Relaxed structures: TaRh

The crystal structure of TaRh was changed from Pmma to CuPt type, Pnma or P21/m. The composition was held, and the atoms and the lattice relaxed within each structure's symmetry.

TaRh (R-3m), relaxed in PBEsol:
{"group": "R-3m", "cell": {"a": 2.836, "c": 13.41}, "sites": [["Rh", "3b", 0, 0, 0.5], ["Ta", "3a", 0, 0, 0]]}

TaRh (R-3m), relaxed in HSE06:
{"group": "R-3m", "cell": {"a": 2.907, "c": 13.036}, "sites": [["Rh", "3b", 0, 0, 0.5], ["Ta", "3a", 0, 0, 0]]}

TaRh (Pnma), unstable to distortion according to a learned potential, relaxed in PBEsol:
{"group": "Pnma", "cell": {"a": 10.559, "b": 4.353, "c": 5.412}, "sites": [["Rh", "4c", 0.0749, 0.25, 0.6177], ["Rh", "4c", 0.19, 0.75, 0.8689], ["Ta", "4c", 0.0542, 0.25, 0.1162], ["Ta", "4c", 0.1786, 0.75, 0.361]]}

TaRh (Pnma), unstable to distortion according to a learned potential, relaxed in HSE06:
{"group": "Pnma", "cell": {"a": 10.644, "b": 4.353, "c": 5.415}, "sites": [["Rh", "4c", 0.0735, 0.25, 0.6185], ["Rh", "4c", 0.1905, 0.75, 0.872], ["Ta", "4c", 0.0516, 0.25, 0.118], ["Ta", "4c", 0.1788, 0.75, 0.3622]]}

TaRh (P21/m), relaxed in HSE06:
{"group": "P2_1/m", "cell": {"a": 2.827, "b": 4.571, "c": 4.913, "beta": 97.85}, "sites": [["Rh", "2e", 0.4627, 0.25, 0.8182], ["Ta", "2e", 0.0983, 0.25, 0.3052]]}
